MgY2HfO6 (R-3)

MgY2HfO6 was built from MgLa2HfO6 (R-3) by replacing La by Y.

How was it computed?
Our DFT code relaxed the cell in r2SCAN, with our DFT code's soft PAW datasets, plane waves to 500 eV, Gaussian smearing of 0.02 eV. That geometry also served for the hybrid HSE06 (our DFT code). A copy was also relaxed with PBEsol (our DFT code).

Computing times, on virtual CPUs of a shared AMD EPYC server
Method | k-points | One run
r2SCAN (our DFT code) | 5×5×5 | 31 s on 1 CPU
PBEsol (our DFT code) | 5×5×5 | 14 s on 1 CPU
r2SCAN-L (VASP) | 5×5×5 | not given
r2SCAN+D3(BJ)-ATM (our DFT code) | 5×5×5 | 15 s on 1 CPU
HSE06 (our DFT code) | 3×3×3 | 28 s on 1 CPU
HISS (our DFT code) | 3×3×3 | 34 s on 1 CPU
HSE06+BSE (VASP) | 5×5×5 | not given
One run is the wall time to compute the 10-atom cell from scratch, at fixed geometry with those k-points, plus any analysis of its bands, orbitals and charges, which differs between methods. The time of a method with +BSE in its name includes its semilocal bands and screening, but not the run whose gap it borrows.

For the thermal conductivity, force constants were fitted to randomly displaced supercells, with k-meshes of their own, for the phonons' Boltzmann equation with three-phonon, four-phonon and isotope scattering. The crystal is perfect, ordered and at its 0 K volume, and conduction and scattering by electrons are left out. With r2SCAN or PBEsol, half of about 90 measured crystals came within a fifth and nine in ten within a factor of 2, not counting the softest and most anharmonic, for which no value is given. Heat that tunnels between modes is added, by Wigner's formula. Where vibrations are sensitive to thermal motion, as here, PBEsol has typically come out a sixth too low. A learned potential lacks long-range dipole forces, and is typically 10 to 25% from DFT.

Where are the atoms?
The crystal is trigonal, R-3 (No. 148, hexagonal axes), with a = 5.605 Å, c = 13.807 Å. Its sites are O 18f (0.0511, 0.3193, 0.0901); Mg 3a (0, 0, 0); Y 6c (0, 0, 0.2221); Hf 3b (0, 0, 1/2).

What is known of its stability?
At 0 K, r2SCAN finds no imaginary vibration at the zone centre.

What does the calculation predict?
Property | r2SCAN | HSE06 | PBEsol
Band gap (eV) | 5.12 | 6.07 | 4.51
Formation energy (eV/atom) | −3.590 | n/a | −3.365
Volume per atom (Å³) | 12.52 | n/a | 12.49
Mean lattice thermal conductivity at 300 K (W/(m K)) | 3.68 | n/a | 4.48
Mean static permittivity | n/a | n/a | 18.3

In r2SCAN the gap is direct; the valence edge is mainly O p. Excitons were added by the Bethe-Salpeter equation (HSE06+BSE, in VASP), on PBEsol bands moved rigidly to the gap of HSE06. The equation's k-mesh and limited bands can put its refractive index 5% off, or 10% near the absorption edge. HSE06's gap is often 1 to 3 eV too narrow in a wide-gap crystal, and about 1 eV in a thin film, which puts the excitons too low by as much, and an index up to 15% too high. In HSE06+BSE, the mean refractive index at 589 nm is 2.10.